Relaxed structures: TiSi3TaC5

In TiSi3TaC5, one Ta atom in 4 was replaced by Zr, Mo or W. All runs used one cell of 40 atoms, in which the atoms and the lattice relaxed.

Zr substituting for Ta in TiSi3TaC5 (P3m1), 1 in 4, relaxed in r2SCAN:
{"group": "P3m1", "cell": {"a": 6.394, "c": 13.301}, "sites": [["C", "1a", 0, 0, 0.1769], ["C", "1a", 0, 0, 0.731], ["C", "1b", "1/3", "2/3", 0.5458], ["C", "1b", "1/3", "2/3", 0.9459], ["C", "1c", "2/3", "1/3", 0.3569], ["C", "3d", 0.0012, 0.5006, 0.7311], ["C", "3d", 0.1675, 0.3349, 0.3581], ["C", "3d", 0.3334, 0.1667, 0.5454], ["C", "3d", 0.3435, 0.1717, 0.942], ["C", "3d", 0.5002, 0.0005, 0.1691], ["Si", "1a", 0, 0, 0.5911], ["Si", "1b", "1/3", "2/3", 0.403], ["Si", "1c", "2/3", "1/3", 0.2124], ["Si", "3d", 0.0003, 0.5001, 0.5911], ["Si", "3d", 0.1668, 0.3337, 0.2144], ["Si", "3d", 0.3337, 0.1669, 0.4021], ["Ta", "3d", 0.5015, 0.0029, 0.0056], ["Ti", "1b", "1/3", "2/3", 0.7885], ["Ti", "3d", 0.3337, 0.1668, 0.787], ["Zr", "1a", 0, 0, 0.0106]]}

Zr substituting for Ta in TiSi3TaC5 (P3m1), 1 in 4, relaxed in PBEsol:
{"group": "P3m1", "cell": {"a": 6.377, "c": 13.258}, "sites": [["C", "1a", 0, 0, 0.1764], ["C", "1a", 0, 0, 0.7321], ["C", "1b", "1/3", "2/3", 0.5461], ["C", "1b", "1/3", "2/3", 0.9449], ["C", "1c", "2/3", "1/3", 0.3567], ["C", "3d", 0.0009, 0.5004, 0.7318], ["C", "3d", 0.1674, 0.3349, 0.3578], ["C", "3d", 0.3334, 0.1667, 0.5456], ["C", "3d", 0.3436, 0.1718, 0.9422], ["C", "3d", 0.5002, 0.0004, 0.1686], ["Si", "1a", 0, 0, 0.5914], ["Si", "1b", "1/3", "2/3", 0.4028], ["Si", "1c", "2/3", "1/3", 0.2119], ["Si", "3d", 0.0002, 0.5001, 0.5913], ["Si", "3d", 0.1669, 0.3339, 0.2137], ["Si", "3d", 0.3336, 0.1668, 0.4018], ["Ta", "3d", 0.5008, 0.0016, 0.0055], ["Ti", "1b", "1/3", "2/3", 0.7887], ["Ti", "3d", 0.3339, 0.167, 0.7877], ["Zr", "1a", 0, 0, 0.0105]]}

Mo substituting for Ta in TiSi3TaC5 (P3m1), 1 in 4, relaxed in r2SCAN:
{"group": "P3m1", "cell": {"a": 6.35, "c": 13.284}, "sites": [["C", "1a", 0, 0, 0.1683], ["C", "1a", 0, 0, 0.7307], ["C", "1b", "1/3", "2/3", 0.5451], ["C", "1b", "1/3", "2/3", 0.9427], ["C", "1c", "2/3", "1/3", 0.3565], ["C", "3d", 0.0008, 0.5004, 0.17], ["C", "3d", 0.1664, 0.3329, 0.3565], ["C", "3d", 0.3253, 0.1627, 0.9475], ["C", "3d", 0.3334, 0.1667, 0.5447], ["C", "3d", 0.5008, 0.0017, 0.7311], ["Mo", "1a", 0, 0, 0.0067], ["Si", "1a", 0, 0, 0.5905], ["Si", "1b", "1/3", "2/3", 0.4015], ["Si", "1c", "2/3", "1/3", 0.2128], ["Si", "3d", 0.1666, 0.3332, 0.2127], ["Si", "3d", 0.3333, 0.1666, 0.4015], ["Si", "3d", 0.5002, 0.0004, 0.5907], ["Ta", "3d", 0.0004, 0.5002, 0.0082], ["Ti", "1b", "1/3", "2/3", 0.788], ["Ti", "3d", 0.333, 0.1665, 0.7895]]}

Mo substituting for Ta in TiSi3TaC5 (P3m1), 1 in 4, relaxed in PBEsol:
{"group": "P3m1", "cell": {"a": 6.333, "c": 13.246}, "sites": [["C", "1a", 0, 0, 0.1674], ["C", "1a", 0, 0, 0.7314], ["C", "1b", "1/3", "2/3", 0.5453], ["C", "1b", "1/3", "2/3", 0.9427], ["C", "1c", "2/3", "1/3", 0.3562], ["C", "3d", 0.0008, 0.5004, 0.1693], ["C", "3d", 0.1664, 0.3329, 0.3563], ["C", "3d", 0.3246, 0.1623, 0.9473], ["C", "3d", 0.3335, 0.1667, 0.5449], ["C", "3d", 0.5009, 0.0019, 0.7319], ["Mo", "1a", 0, 0, 0.007], ["Si", "1a", 0, 0, 0.5907], ["Si", "1b", "1/3", "2/3", 0.4012], ["Si", "1c", "2/3", "1/3", 0.2122], ["Si", "3d", 0.1666, 0.3332, 0.2121], ["Si", "3d", 0.3333, 0.1666, 0.4013], ["Si", "3d", 0.5002, 0.0004, 0.591], ["Ta", "3d", 0.0003, 0.5002, 0.0079], ["Ti", "1b", "1/3", "2/3", 0.7883], ["Ti", "3d", 0.3329, 0.1665, 0.7903]]}

W substituting for Ta in TiSi3TaC5 (P3m1), 1 in 4, relaxed in r2SCAN:
{"group": "P3m1", "cell": {"a": 6.35, "c": 13.29}, "sites": [["C", "1a", 0, 0, 0.1675], ["C", "1a", 0, 0, 0.7303], ["C", "1b", "1/3", "2/3", 0.5449], ["C", "1b", "1/3", "2/3", 0.944], ["C", "1c", "2/3", "1/3", 0.3565], ["C", "3d", 0.0007, 0.5004, 0.1702], ["C", "3d", 0.1664, 0.3327, 0.3565], ["C", "3d", 0.3248, 0.1624, 0.9471], ["C", "3d", 0.3335, 0.1667, 0.5447], ["C", "3d", 0.5005, 0.0011, 0.731], ["Si", "1a", 0, 0, 0.5903], ["Si", "1b", "1/3", "2/3", 0.4014], ["Si", "1c", "2/3", "1/3", 0.2129], ["Si", "3d", 0.1667, 0.3334, 0.2128], ["Si", "3d", 0.3333, 0.1667, 0.4015], ["Si", "3d", 0.5001, 0.0002, 0.5907], ["Ta", "3d", 0.5001, 0.0001, 0.0086], ["Ti", "1b", "1/3", "2/3", 0.7888], ["Ti", "3d", 0.3329, 0.1664, 0.7892], ["W", "1a", 0, 0, 0.0066]]}

W substituting for Ta in TiSi3TaC5 (P3m1), 1 in 4, relaxed in PBEsol:
{"group": "P3m1", "cell": {"a": 6.334, "c": 13.253}, "sites": [["C", "1a", 0, 0, 0.1668], ["C", "1a", 0, 0, 0.7312], ["C", "1b", "1/3", "2/3", 0.5451], ["C", "1b", "1/3", "2/3", 0.9439], ["C", "1c", "2/3", "1/3", 0.3563], ["C", "3d", 0.0007, 0.5003, 0.1696], ["C", "3d", 0.1664, 0.3327, 0.3563], ["C", "3d", 0.3249, 0.1624, 0.947], ["C", "3d", 0.3335, 0.1667, 0.5449], ["C", "3d", 0.5006, 0.0012, 0.7318], ["Si", "1a", 0, 0, 0.5906], ["Si", "1b", "1/3", "2/3", 0.4012], ["Si", "1c", "2/3", "1/3", 0.2123], ["Si", "3d", 0.1667, 0.3334, 0.2123], ["Si", "3d", 0.3334, 0.1667, 0.4013], ["Si", "3d", 0.5001, 0.0003, 0.591], ["Ta", "3d", 0, 0.5, 0.0083], ["Ti", "1b", "1/3", "2/3", 0.7891], ["Ti", "3d", 0.3329, 0.1665, 0.7899], ["W", "1a", 0, 0, 0.0068]]}
